Crystal record: LaRu3Co2 (P6/mmm)

LaRu3Co2 was modelled from LaIr3Co2 (P6/mmm) by replacing Ir by Ru.

r2SCAN: meta-GGA DFT (our DFT code), gave the structure
HSE06: hybrid DFT (our DFT code), relaxed for itself
PBEsol: plane-wave DFT (our DFT code), relaxed for itself

Computing times, on virtual CPUs of a shared AMD EPYC server
Method | k-points | One run
r2SCAN (our DFT code) | 8×8×9 | 60 s on 1 CPU
r2SCAN (VASP) | 8×8×9 | not given
PBEsol (our DFT code) | 8×8×9 | 42 s on 1 CPU
r2SCAN (our DFT code, second run) | 8×8×9 | 45 s on 1 CPU
TM (VASP) | 8×8×9 | not given
HSE12 (our DFT code) | 7×7×7 | 50 s on 8 CPUs
HSE06 (our DFT code) | 7×7×7 | 54 s on 8 CPUs
PBEsol+DMFT (w2dynamics) | 12×12×12 | not given
One run is the wall time to compute the 6-atom cell from scratch, at fixed geometry with those k-points, plus any analysis of its bands, orbitals and charges, which differs between methods. DMFT's k-points and times are for primitive cells, which can have fewer atoms, and one run covers its bands and all the iterations of its loop.

A machine-learned potential finds that this structure, once disturbed, distorts and gains at least 19 meV per atom. r2SCAN tends to overstate a metal's moments. HSE06 tends to make a metal's bands too wide and its moments too large, so a GGA is often nearer to measurement. The density of states is a broadened average over interpolated bands, and can be 20% or more from the value at the Fermi level itself. Bulk LaRu3Co2 was computed with parallel spins. At its relaxed geometry under PBEsol, the lower of two antiparallel starts ends about 25 meV per magnetic atom higher, and no other order was tried. That test may not hold for r2SCAN, which finds much larger moments.

data_LaRu3Co2
_symmetry_space_group_name_H-M 'P6/mmm'
_symmetry_Int_Tables_number 191
_cell_length_a 5.373
_cell_length_b 5.373
_cell_length_c 3.967
_cell_angle_alpha 90
_cell_angle_beta 90
_cell_angle_gamma 120
loop_
_atom_site_label
_atom_site_fract_x
_atom_site_fract_y
_atom_site_fract_z
Co1 0.3333 0.6667 0
La1 0 0 0
Ru1 0 0.5 0.5

Property | Method and value
Formation energy (eV/atom) | r2SCAN gives 0.097, PBEsol gives 0.136
Spin moment per atom (μB) | r2SCAN gives 1.00, HSE06 gives 1.46, PBEsol gives 0.44
Volume per atom (Å³) | r2SCAN gives 16.53, PBEsol gives 15.65
Density of states at E_F (states/eV per atom) | r2SCAN gives 1.24, HSE06 gives 0.45, PBEsol gives 1.80
Highest phonon at Γ (cm⁻¹) | PBEsol gives 241

It has no band gap in r2SCAN, and the states at the Fermi level are mainly Ru d and Co d. It has none in HSE12 or HSE06 either. Dynamical mean-field theory (PBEsol+DMFT in w2dynamics; U = 7.3 eV and J = 0.88 eV on Co d; U = 4.7 eV and J = 0.62 eV on Ru d; no 4f states) describes the paramagnet at 600 K. Such results depend on U and J. The paramagnet is a Fermi liquid. It has a mass enhancement of 1.8 and unscreened d moments of up to 0.8 μB.

At 0 K, PBEsol finds it unstable, with imaginary vibration at the zone centre (down to 94i cm⁻¹). In r2SCAN it is unstable against its elements.